Trigonal Nb2Pt3SSe9 from first principles

Nb2Pt3SSe9 was derived from V2Pt3SSe9 (P3m1; itself made from PtSe2 by substitution) by replacing V by Nb.

Method
PBE+D3(BJ): plane-wave DFT (GPAW), gave the structure
LAK: meta-GGA DFT (VASP), at the PBE+D3(BJ) geometry

Computing times, on virtual CPUs of a shared server
Method | k-points | One run
PBE+D3(BJ) (GPAW) | 11×11×2 | 2.7 min on 8 CPUs
LAK (VASP) | 11×11×2 | not given
One run is the wall time to compute the 15-atom cell from scratch, at fixed geometry with those k-points, plus any analysis of its bands, orbitals and charges, which differs between methods.

The density of states is a broadened average over interpolated bands, and can be 20% or more from the value at the Fermi level itself. The formation energy's elemental references include the S8 molecule.

Properties
Property | PBE+D3(BJ) | LAK
Formation energy (eV/atom) | −0.536 | n/a
Volume per atom (Å³) | 20.53 | n/a
Density of states within 0.4 eV of E_F (states/eV per atom) | 0.41 | 0.34

It has no band gap in PBE+D3(BJ), and the states at the Fermi level are mainly Nb d and Se p.

Structure
Trigonal, P3m1 (No. 156), with a = 3.632 Å, c = 26.956 Å
S 1b (1/3, 2/3, 0.0474)
Nb 1a (0, 0, 0.9958), 1a (0, 0, 0.2057)
Se 1c (2/3, 1/3, 0.1468), 1c (2/3, 1/3, 0.3607), 1b (1/3, 2/3, 0.2648), 1c (2/3, 1/3, 0.5500), 1b (1/3, 2/3, 0.4616), 1c (2/3, 1/3, 0.7391), 1b (1/3, 2/3, 0.6509), 1c (2/3, 1/3, 0.9360), 1b (1/3, 2/3, 0.8400)
Pt 1a (0, 0, 0.4114), 1a (0, 0, 0.6004), 1a (0, 0, 0.7893)